Trigonal CoNiV2P4 from first principles

The starting structure is a calculated one from the Open Quantum Materials Database.

The geometry is from r2SCAN (VASP, 500 eV cutoff) under symmetry constraints. Single-point runs followed with RPA@r2SCAN (VASP). Values from PBEsol (VASP) follow a separate relaxation.

Computing times, on virtual CPUs of a shared Intel Xeon server
Method | k-points | One run
r2SCAN (VASP) | 14×14×4 | not given
r2SCAN (GPAW) | 14×14×4 | 4.6 min on 8 CPUs
PBEsol (VASP) | 14×14×4 | not given
TPSS (VASP) | 14×14×4 | not given
RPA@r2SCAN (VASP) | n/a | not given
PBEsol+DMFT (w2dynamics) | 12×12×4 | not given
One run is the wall time to compute the 8-atom cell from scratch, at fixed geometry with those k-points, plus any analysis of its bands, orbitals and charges, which differs between methods. The RPA's time for a cell covers about twenty starts of its program, on the primitive cell and several k-meshes, which count as one run. DMFT's k-points and times are for primitive cells, which can have fewer atoms, and one run covers its bands and all the iterations of its loop.

The properties listed below are for a state with no moment on Co or Ni. The formation energy's elemental references include orthorhombic P. The RPA's numerical error is about 5 meV per atom in a crystal with a clear gap and 15 in one without, or at times three times that, so it doesn't resolve smaller differences. Its formation energies count from magnetic elements whose own energies can be 0.1 to 0.2 eV per atom off. The density of states is a broadened average over interpolated bands, and can be 20% or more from the value at the Fermi level itself.

Property | Method and value
Formation energy (eV/atom) | r2SCAN gives −0.669, PBEsol gives −0.743, RPA@r2SCAN gives −0.586
Volume per atom (Å³) | r2SCAN gives 12.70, PBEsol gives 12.44
Density of states at E_F (states/eV per atom) | r2SCAN gives 0.52, PBEsol gives 0.52

It has no band gap in r2SCAN, and the states at the Fermi level are mainly V d and Co d. Dynamical mean-field theory (PBEsol+DMFT in w2dynamics; U = 7.3 eV and J = 0.88 eV on Co d; U = 8.5 eV and J = 0.93 eV on Ni d; U = 4.9 eV and J = 0.64 eV on V d; a static U of 2 eV on P p) describes the paramagnet at 600 K. Such results depend on U and J, and some true Mott insulators stay metals. The paramagnet is a Fermi liquid. It has a mass enhancement of 1.2 and no large unscreened d moment.

At 0 K, the machine-learned potential SevenNet-l3i5 finds it unstable, with imaginary vibration in a supercell of 32 atoms (down to 95i cm⁻¹).

data_CoNiV2P4
_symmetry_space_group_name_H-M 'P-3m1'
_symmetry_Int_Tables_number 164
_cell_length_a 3.275
_cell_length_b 3.275
_cell_length_c 10.934
_cell_angle_alpha 90
_cell_angle_beta 90
_cell_angle_gamma 120
loop_
_atom_site_label
_atom_site_fract_x
_atom_site_fract_y
_atom_site_fract_z
P1 0.3333 0.6667 0.1112
P2 0.3333 0.6667 0.3816
V1 0 0 0.2498
Co1 0 0 0
Ni1 0 0 0.5